Relaxed structures: HgZnS2

Films of HgZnS2 with (010) faces were cut to different thicknesses. Each has the bulk's composition, and bare surfaces. Indices refer to the conventional cell of the ordered crystal (Pna21). The in-plane lattice was held at the bulk's, and all atoms relaxed.

The (010) surface of HgZnS2 (Pna21), 4.0 Å film, relaxed in HSE06:
8
Lattice="6.5581 0 0 0 6.9123 0 0 0 15.2072" pbc="T T F"
S 2.42 2.735 6.35
S 5.514 0.508 6.581
Zn 3.362 0.858 7.223
Hg 0.141 2.577 7.293
Hg 3.42 4.335 7.914
Zn 0.083 6.054 7.985
S 2.235 6.405 8.626
S 5.699 4.178 8.857

The (010) surface of HgZnS2 (Pna21), 4.0 Å film, relaxed in PBEsol:
8
Lattice="6.4944 0 0 0 6.8299 0 0 0 15.2072" pbc="T T F"
S 2.394 2.678 6.326
S 5.457 0.511 6.576
Zn 3.328 0.833 7.235
Hg 0.146 2.569 7.324
Hg 3.393 4.261 7.884
Zn 0.081 5.996 7.972
S 2.21 6.319 8.631
S 5.641 4.152 8.882

The (010) surface of HgZnS2 (Pna21), 4.0 Å film, relaxed in r2SCAN:
8
Lattice="6.5494 0 0 0 6.8764 0 0 0 15.2072" pbc="T T F"
S 2.416 2.697 6.315
S 5.498 0.508 6.595
Zn 3.354 0.844 7.222
Hg 0.153 2.588 7.321
Hg 3.428 4.288 7.886
Zn 0.079 6.033 7.986
S 2.224 6.369 8.612
S 5.691 4.179 8.892

The (010) surface of HgZnS2 (Pna21), 7.9 Å film, relaxed in HSE06:
16
Lattice="6.5581 0 0 0 6.9123 0 0 0 19.174" pbc="T T F"
S 2.534 2.868 6.332
S 5.537 0.366 6.58
Hg 0.218 2.434 6.967
Zn 3.414 0.926 7.104
Hg 3.24 4.144 8.374
Zn 6.436 6.347 8.515
S 2.269 6.487 8.56
S 5.782 4.077 8.69
S 5.782 0.621 10.484
S 2.269 3.031 10.614
Zn 6.436 2.891 10.659
Hg 3.24 0.688 10.8
Zn 3.414 4.382 12.07
Hg 0.218 5.89 12.207
S 5.537 3.822 12.594
S 2.534 6.325 12.842

The (010) surface of HgZnS2 (Pna21), 7.9 Å film, relaxed in PBEsol:
16
Lattice="6.4944 0 0 0 6.8299 0 0 0 19.174" pbc="T T F"
S 2.522 2.849 6.349
S 5.472 0.345 6.603
Hg 0.227 2.393 7.012
Zn 3.384 0.936 7.149
Hg 3.207 4.06 8.431
Zn 6.366 6.289 8.531
S 2.232 6.404 8.554
S 5.733 4.042 8.706
S 5.733 0.627 10.468
Zn 6.366 2.874 10.643
S 2.232 2.99 10.62
Hg 3.207 0.645 10.743
Zn 3.384 4.351 12.025
Hg 0.227 5.808 12.162
S 5.472 3.76 12.571
S 2.522 6.264 12.825

The (010) surface of HgZnS2 (Pna21), 7.9 Å film, relaxed in r2SCAN:
16
Lattice="6.5494 0 0 0 6.8764 0 0 0 19.174" pbc="T T F"
S 2.547 2.863 6.323
S 5.505 0.342 6.598
Hg 0.237 2.393 6.966
Zn 3.408 0.94 7.128
Hg 3.245 4.122 8.393
Zn 6.418 6.319 8.527
S 2.244 6.467 8.546
S 5.787 4.061 8.699
S 5.787 0.623 10.475
Zn 6.418 2.88 10.647
S 2.244 3.029 10.628
Hg 3.245 0.683 10.781
Zn 3.408 4.378 12.046
Hg 0.237 5.831 12.208
S 5.505 3.781 12.576
S 2.547 6.301 12.851

The (010) surface of HgZnS2 (Pna21), 15.9 Å film, relaxed in HSE06:
32
Lattice="6.5581 0 0 0 6.9123 0 0 0 27.1078" pbc="T T F"
S 2.589 2.904 6.316
S 5.575 0.362 6.54
Hg 0.278 2.412 6.887
Zn 3.453 0.939 7.034
Hg 3.279 4.096 8.441
Zn 6.465 6.344 8.49
S 2.296 6.464 8.458
S 5.826 4.082 8.619
S 5.792 0.657 10.421
Hg 3.23 0.633 10.624
Zn 6.508 2.917 10.551
S 2.312 3.014 10.612
S 5.58 3.923 12.451
Zn 3.224 4 12.53
Hg 6.504 6.306 12.522
S 2.507 6.245 12.682
S 2.507 2.789 14.426
Zn 3.224 0.543 14.578
Hg 6.504 2.85 14.585
S 5.58 0.466 14.657
Hg 3.23 4.089 16.484
S 2.312 6.471 16.496
Zn 6.508 6.373 16.557
S 5.792 4.114 16.687
S 5.826 0.626 18.488
Zn 6.465 2.888 18.617
Hg 3.279 0.64 18.667
S 2.296 3.008 18.65
Zn 3.453 4.395 20.074
Hg 0.278 5.869 20.221
S 5.575 3.818 20.568
S 2.589 6.36 20.792

The (010) surface of HgZnS2 (Pna21), 15.9 Å film, relaxed in PBEsol:
32
Lattice="6.4944 0 0 0 6.8299 0 0 0 27.1078" pbc="T T F"
S 2.574 2.88 6.369
S 5.506 0.342 6.609
Hg 0.282 2.374 6.978
Zn 3.418 0.948 7.132
Hg 3.249 4.029 8.509
Zn 6.398 6.283 8.545
S 2.259 6.383 8.504
S 5.778 4.045 8.678
S 5.743 0.656 10.448
Hg 3.202 0.619 10.642
Zn 6.444 2.884 10.579
S 2.279 2.985 10.655
S 5.518 3.867 12.454
Zn 3.195 3.95 12.545
Hg 6.447 6.23 12.536
S 2.491 6.165 12.697
S 2.491 2.75 14.411
Zn 3.195 0.535 14.563
Hg 6.447 2.815 14.572
S 5.518 0.452 14.654
Hg 3.202 4.034 16.466
Zn 6.444 6.299 16.529
S 2.279 6.4 16.452
S 5.743 4.071 16.66
S 5.778 0.63 18.429
Hg 3.249 0.614 18.599
Zn 6.398 2.869 18.563
S 2.259 2.968 18.604
Zn 3.418 4.363 19.976
Hg 0.282 5.789 20.13
S 5.506 3.757 20.499
S 2.574 6.295 20.738

The (010) surface of HgZnS2 (Pna21), 15.9 Å film, relaxed in r2SCAN:
32
Lattice="6.5494 0 0 0 6.8764 0 0 0 27.1078" pbc="T T F"
S 2.607 2.91 6.32
S 5.538 0.34 6.571
Hg 0.311 2.354 6.877
Zn 3.445 0.963 7.077
Hg 3.292 4.082 8.479
Zn 6.449 6.311 8.511
S 2.271 6.448 8.455
S 5.838 4.062 8.632
S 5.791 0.662 10.417
Zn 6.495 2.907 10.549
Hg 3.227 0.627 10.636
S 2.289 3.012 10.634
S 5.555 3.887 12.437
Zn 3.219 3.972 12.533
Hg 6.494 6.274 12.527
S 2.51 6.2 12.699
S 2.51 2.761 14.409
Zn 3.219 0.534 14.574
Hg 6.494 2.836 14.581
S 5.555 0.449 14.671
Hg 3.227 4.065 16.472
S 2.289 6.45 16.474
Zn 6.495 6.345 16.558
S 5.791 4.101 16.691
S 5.838 0.624 18.476
Hg 3.292 0.644 18.629
Zn 6.449 2.872 18.597
S 2.271 3.01 18.652
Zn 3.445 4.401 20.031
Hg 0.311 5.792 20.231
S 5.538 3.778 20.536
S 2.607 6.348 20.788
